Relaxed structures: Al3P2As

One point defect at a time was put into Al3P2As: P-on-Al antisite (site 3 of 6); As vacancy (site 1 of 2); Li interstitial. The perfect cell has 48 atoms. Its lattice was held, and the atoms relaxed.

Al3P2As (Pm), relaxed in r2SCAN (our DFT code):
{"group": "Pm", "cell": {"a": 6.788, "b": 3.922, "c": 9.601, "beta": 90.02}, "sites": [["Al", "1a", 0.3343, 0, 0.6682], ["Al", "1a", 0.6603, 0, 0.3288], ["Al", "1a", 0.9946, 0, 0.9976], ["Al", "1b", 0.173, 0.5, 0.3379], ["Al", "1b", 0.5053, 0.5, 0.9963], ["Al", "1b", 0.8325, 0.5, 0.6712], ["As", "1b", 0.1682, 0.5, 0.0837], ["As", "1b", 0.832, 0.5, 0.4168], ["P", "1a", 0.0002, 0, 0.7499], ["P", "1a", 0.3347, 0, 0.4197], ["P", "1a", 0.665, 0, 0.0803], ["P", "1b", 0.4998, 0.5, 0.7495]]}

Al3P2As (Pm), relaxed in PBEsol (our DFT code):
{"group": "Pm", "cell": {"a": 6.779, "b": 3.918, "c": 9.588, "beta": 90.03}, "sites": [["Al", "1a", 0.3344, 0, 0.6683], ["Al", "1a", 0.66, 0, 0.3284], ["Al", "1a", 0.9944, 0, 0.9975], ["Al", "1b", 0.1734, 0.5, 0.3383], ["Al", "1b", 0.5055, 0.5, 0.9961], ["Al", "1b", 0.8325, 0.5, 0.6714], ["As", "1b", 0.1684, 0.5, 0.0839], ["As", "1b", 0.8319, 0.5, 0.4168], ["P", "1a", 0.0003, 0, 0.7498], ["P", "1a", 0.3348, 0, 0.4199], ["P", "1a", 0.6648, 0, 0.0801], ["P", "1b", 0.4997, 0.5, 0.7494]]}

Al3P2As (Pm), relaxed in SG4 (VASP):
{"group": "Pm", "cell": {"a": 6.761, "b": 3.908, "c": 9.564, "beta": 90.04}, "sites": [["Al", "1a", 0.3345, 0, 0.6685], ["Al", "1a", 0.6595, 0, 0.328], ["Al", "1a", 0.994, 0, 0.9973], ["Al", "1b", 0.1738, 0.5, 0.3387], ["Al", "1b", 0.5059, 0.5, 0.9958], ["Al", "1b", 0.8324, 0.5, 0.6717], ["As", "1b", 0.1685, 0.5, 0.084], ["As", "1b", 0.8318, 0.5, 0.4168], ["P", "1a", 0.0004, 0, 0.7497], ["P", "1a", 0.3349, 0, 0.4202], ["P", "1a", 0.6646, 0, 0.0799], ["P", "1b", 0.4996, 0.5, 0.7493]]}

A neutral P-on-Al antisite (site 3 of 6) in Al3P2As (Pm), 48-atom cell, relaxed in r2SCAN (our DFT code):
48
Lattice="-6.788 7.8434 -0.0011 -6.788 -7.8434 -0.0011 -6.7865 0 9.5995" pbc="T T T"
Al -6.82 -3.918 0.019
Al -3.371 -1.962 0.027
Al -6.817 0 0.019
Al -0.088 0 0.024
Al -3.371 1.962 0.027
Al -6.82 3.918 0.019
Al -10.145 -1.942 0.06
Al -10.145 1.942 0.06
P -13.796 0 2.349
P -6.785 -3.949 2.397
P -10.109 -1.955 2.449
P -3.452 -1.995 2.394
P -6.77 0 2.4
P -10.109 1.955 2.449
P -3.452 1.995 2.394
P -6.785 3.949 2.397
Al -7.994 -5.878 3.134
Al -7.994 5.878 3.134
Al -11.323 -3.89 3.198
Al -7.86 -1.971 3.179
P -11.271 0 3.165
Al -4.512 0 3.183
Al -7.86 1.971 3.179
Al -11.323 3.89 3.198
P -11.251 0 5.51
P -11.288 -3.924 5.578
As -14.718 -1.96 5.58
As -7.898 -1.973 5.617
P -4.503 0 5.574
As -14.718 1.96 5.58
As -7.898 1.973 5.617
P -11.288 3.924 5.578
Al -12.398 -1.963 6.31
Al -12.398 1.963 6.31
Al -12.377 -5.885 6.379
Al -15.871 0 6.443
Al -9.058 0 6.423
Al -12.377 5.885 6.379
Al -9.08 -3.928 6.46
Al -9.08 3.928 6.46
As -12.431 -5.894 8.82
P -15.854 -3.911 8.847
As -12.436 -1.953 8.759
P -15.843 0 8.833
P -9.092 0 8.796
As -12.436 1.953 8.759
P -15.854 3.911 8.847
As -12.431 5.894 8.82

A neutral P-on-Al antisite (site 3 of 6) in Al3P2As (Pm), 48-atom cell, relaxed in PBEsol (our DFT code):
48
Lattice="-6.7786 7.8355 -0.0018 -6.7786 -7.8355 -0.0018 -6.7761 0 9.5863" pbc="T T T"
Al -6.813 -3.911 0.018
Al -3.361 -1.959 0.029
Al -6.81 0 0.02
Al -0.074 0 0.025
Al -3.361 1.959 0.029
Al -6.813 3.911 0.018
Al -10.13 -1.943 0.062
Al -10.13 1.943 0.062
P -6.774 -3.935 2.394
P -10.114 -1.956 2.443
P -3.433 -1.984 2.392
P -13.704 0 2.368
P -6.763 0 2.397
P -10.114 1.956 2.443
P -3.433 1.984 2.392
P -6.774 3.935 2.394
Al -7.966 -5.867 3.133
Al -7.966 5.867 3.133
Al -11.302 -3.894 3.189
Al -7.864 -1.964 3.169
P -11.287 0 3.151
Al -4.505 0 3.177
Al -7.864 1.964 3.169
Al -11.302 3.894 3.189
P -11.25 0 5.497
P -11.275 -3.922 5.566
As -14.699 -1.959 5.575
As -7.894 -1.97 5.606
P -4.499 0 5.562
As -14.699 1.959 5.575
As -7.894 1.97 5.606
P -11.275 3.922 5.566
Al -12.378 -1.96 6.299
Al -12.378 1.96 6.299
Al -12.361 -5.88 6.363
Al -15.854 0 6.438
Al -9.056 0 6.415
Al -12.361 5.88 6.363
Al -9.073 -3.924 6.453
Al -9.073 3.924 6.453
As -12.415 -1.95 8.747
As -12.415 1.95 8.747
As -12.412 -5.885 8.803
P -15.833 -3.908 8.835
P -15.823 0 8.822
P -9.07 0 8.792
P -15.833 3.908 8.835
As -12.412 5.885 8.803

A neutral As vacancy (site 1 of 2) in Al3P2As (Pm), 48-atom cell, spin-polarized, relaxed in r2SCAN (our DFT code):
47
Lattice="-6.788 7.8434 -0.0011 -6.788 -7.8434 -0.0011 -6.7865 0 9.5995" pbc="T T T"
Al -6.832 -3.845 0.018
Al -10.177 -1.954 0.031
Al -3.389 -1.968 0.032
Al -6.839 0.4 0.009
Al -10.193 1.961 0.017
Al -6.839 3.522 0.009
Al -6.832 7.767 0.018
P -3.423 1.961 2.325
P -6.79 -3.913 2.395
P -10.191 -1.954 2.407
P -13.578 -0.009 2.394
P -6.782 0.036 2.383
P -10.183 1.961 2.4
P -6.782 3.886 2.383
P -10.191 5.875 2.407
Al -7.92 -5.883 3.146
Al -7.92 -1.94 3.129
Al -7.92 5.862 3.129
Al -11.312 -3.928 3.178
Al -11.312 0.013 3.193
Al -4.524 0.006 3.179
Al -7.926 1.961 3.188
Al -11.312 3.909 3.193
P -11.289 -3.923 5.575
As -14.689 -1.953 5.577
As -7.901 -1.969 5.578
P -11.284 0 5.592
P -4.501 0.001 5.576
As -7.923 1.961 5.622
P -11.284 3.922 5.592
As -14.623 1.961 5.655
Al -12.39 -5.883 6.362
Al -9.074 -3.931 6.443
Al -12.386 -1.952 6.383
Al -15.862 0.009 6.441
Al -9.07 -0.022 6.435
Al -9.07 3.944 6.435
Al -12.386 5.874 6.383
Al -12.271 1.961 6.505
As -12.482 -5.883 8.804
P -15.863 -3.899 8.814
As -12.486 -1.767 8.826
P -15.866 0.02 8.823
P -9.075 -0.023 8.815
P -15.866 3.902 8.823
As -12.486 5.689 8.826
Al -10.19 1.961 9.494

A neutral As vacancy (site 1 of 2) in Al3P2As (Pm), 48-atom cell, spin-polarized, relaxed in PBEsol (our DFT code):
47
Lattice="-6.7786 7.8355 -0.0018 -6.7786 -7.8355 -0.0018 -6.7761 0 9.5863" pbc="T T T"
Al -6.828 -3.839 0.018
Al -3.387 -1.969 0.035
Al -10.166 -1.949 0.033
Al -10.176 1.959 0.015
Al -6.828 7.757 0.018
P -3.42 1.959 2.311
P -6.78 -3.91 2.393
P -10.18 -1.947 2.408
P -13.559 -0.008 2.391
P -6.767 0.04 2.365
P -10.167 1.959 2.395
P -6.767 3.878 2.365
P -10.18 5.865 2.408
Al -7.912 -5.877 3.142
Al -7.908 -1.934 3.114
Al -7.908 5.851 3.114
Al -11.294 -3.926 3.169
Al -11.298 0.019 3.194
Al -4.515 0.008 3.171
Al -7.912 1.959 3.18
Al -11.298 3.899 3.194
P -11.269 -3.919 5.562
As -14.664 -1.952 5.562
As -7.885 -1.965 5.564
P -11.272 0.008 5.594
P -4.491 0.002 5.564
As -7.912 1.959 5.616
P -11.272 3.91 5.594
As -14.585 1.959 5.654
Al -12.368 -5.877 6.349
Al -9.058 -3.929 6.431
Al -12.362 -1.953 6.374
Al -15.836 0.012 6.429
Al -9.058 -0.025 6.43
Al -9.058 3.943 6.43
Al -12.362 5.871 6.374
Al -12.244 1.959 6.553
As -12.466 -5.877 8.791
P -15.848 -3.897 8.806
As -12.476 -1.754 8.816
P -15.839 0.019 8.809
P -9.07 -0.021 8.808
P -15.839 3.899 8.809
As -12.476 5.672 8.816
Al -10.213 1.959 9.464
Al -13.596 0.422 9.578
Al -13.596 3.496 9.578

A neutral Li interstitial in Al3P2As (Pm), 48-atom cell, relaxed in r2SCAN (our DFT code):
49
Lattice="-6.788 7.8434 -0.0011 -6.788 -7.8434 -0.0011 -6.7865 0 9.5995" pbc="T T T"
Al -6.787 -7.842 -0.001
Al -6.787 -3.923 -0.001
Al -10.099 -1.979 0.009
Al -3.311 -1.943 0.01
Al -6.755 -0.044 0.03
Al -10.154 1.961 0.039
Al -3.261 1.961 0.012
Al -6.755 3.966 0.03
P -10.141 -5.883 2.373
P -6.734 -3.918 2.37
P -10.134 -1.957 2.37
P -13.522 -0.003 2.369
P -6.736 -0.001 2.383
P -10.139 1.961 2.389
P -6.736 3.923 2.383
P -10.134 5.879 2.37
Al -7.874 -5.883 3.07
Al -11.258 -3.916 3.144
Al -7.877 -1.963 3.113
Al -11.261 -0.003 3.149
Al -4.47 -0.006 3.145
Al -7.875 1.961 3.116
Al -11.261 3.925 3.149
Al -7.877 5.885 3.113
P -11.277 -3.92 5.529
P -11.253 -0.009 5.534
P -4.489 -0.002 5.53
As -14.674 1.961 5.532
P -11.253 3.93 5.534
As -14.664 -1.973 5.555
As -7.876 -1.949 5.556
As -7.881 1.961 5.558
Al -12.36 -5.883 6.322
Al -12.357 -1.957 6.323
Al -12.313 1.961 6.297
Al -12.357 5.879 6.323
Al -9.077 -3.878 6.371
Al -15.865 -0.043 6.37
Al -9.044 0.006 6.406
Al -9.044 3.916 6.406
Li -14.667 1.961 7.98
As -12.406 -5.883 8.76
P -15.797 -3.917 8.788
As -12.377 -1.979 8.761
P -15.801 -0.001 8.795
P -9.009 -0.004 8.789
As -12.356 1.961 8.781
P -15.801 3.923 8.795
As -12.377 5.901 8.761

A neutral Li interstitial in Al3P2As (Pm), 48-atom cell, relaxed in PBEsol (our DFT code):
49
Lattice="-6.7786 7.8355 -0.0018 -6.7786 -7.8355 -0.0018 -6.7761 0 9.5863" pbc="T T T"
Al -6.779 -7.834 0
Al -6.779 -3.92 0
Al -10.084 -1.978 0.012
Al -3.306 -1.94 0.013
Al -6.747 -0.042 0.029
Al -10.137 1.959 0.04
Al -3.249 1.959 0.017
Al -6.747 3.96 0.029
P -10.13 -5.877 2.372
P -6.723 -3.913 2.368
P -10.12 -1.954 2.368
P -13.501 -0.004 2.366
P -6.725 -0.001 2.381
P -10.125 1.959 2.388
P -6.725 3.919 2.381
P -10.12 5.872 2.368
Al -7.862 -5.877 3.057
Al -11.242 -3.911 3.137
Al -7.866 -1.961 3.105
Al -11.245 -0.002 3.143
Al -4.463 -0.007 3.139
Al -7.863 1.959 3.107
Al -11.245 3.92 3.143
Al -7.866 5.878 3.105
P -11.261 -3.916 5.518
As -14.644 -1.971 5.545
As -7.865 -1.946 5.547
P -11.237 -0.008 5.524
P -4.483 -0.001 5.519
As -14.655 1.959 5.517
As -7.87 1.959 5.548
P -11.237 3.926 5.524
Al -12.34 -5.877 6.308
Al -12.337 -1.955 6.31
Al -12.298 1.959 6.288
Al -12.337 5.873 6.31
Al -9.066 -3.876 6.365
Al -15.844 -0.042 6.364
Al -9.034 0.006 6.399
Al -9.034 3.912 6.399
Li -14.645 1.959 7.968
As -12.388 -5.877 8.745
As -12.357 -1.978 8.747
As -12.357 5.896 8.747
P -15.775 -3.912 8.775
P -15.781 -0.002 8.785
P -8.997 -0.005 8.777
As -12.331 1.959 8.771
P -15.781 3.92 8.785

A neutral Li interstitial in Al3P2As (Pm), 48-atom cell, relaxed in SG4 (VASP):
49
Lattice="-6.7613 7.8168 -0.0022 -6.7613 -7.8168 -0.0022 -6.7582 0 9.5621" pbc="T T T"
Al -6.764 -7.815 0.001
Al -6.764 -3.91 0.001
Al -10.056 -1.974 0.015
Al -3.295 -1.934 0.017
Al -6.732 -0.042 0.03
Al -10.108 1.954 0.041
Al -3.232 1.954 0.021
Al -6.732 3.95 0.03
P -10.105 -5.863 2.368
P -6.704 -3.903 2.362
P -10.095 -1.948 2.364
P -13.466 -0.005 2.36
P -6.707 -0.001 2.376
P -10.099 1.954 2.382
P -6.707 3.91 2.376
P -10.095 5.857 2.364
Al -7.842 -5.863 3.041
Al -11.212 -3.9 3.127
Al -7.846 -1.956 3.094
Al -11.216 -0.001 3.134
Al -4.451 -0.008 3.129
Al -7.843 1.954 3.095
Al -11.216 3.91 3.134
Al -7.846 5.864 3.094
P -11.233 -3.907 5.5
As -14.607 -1.967 5.531
As -7.846 -1.942 5.533
P -11.209 -0.007 5.507
P -4.471 -0.001 5.502
As -14.62 1.954 5.496
As -7.851 1.954 5.533
P -11.209 3.916 5.507
Al -12.306 -5.863 6.289
Al -12.302 -1.95 6.29
Al -12.267 1.954 6.27
Al -12.302 5.858 6.29
Al -9.046 -3.868 6.353
Al -15.807 -0.04 6.351
Al -9.015 0.006 6.385
Al -9.015 3.902 6.385
Li -14.605 1.954 7.947
As -12.354 -5.863 8.722
As -12.324 -1.973 8.723
As -12.324 5.882 8.723
P -15.735 -3.902 8.753
P -15.743 -0.004 8.765
P -8.973 -0.006 8.756
As -12.292 1.954 8.751
P -15.743 3.913 8.765
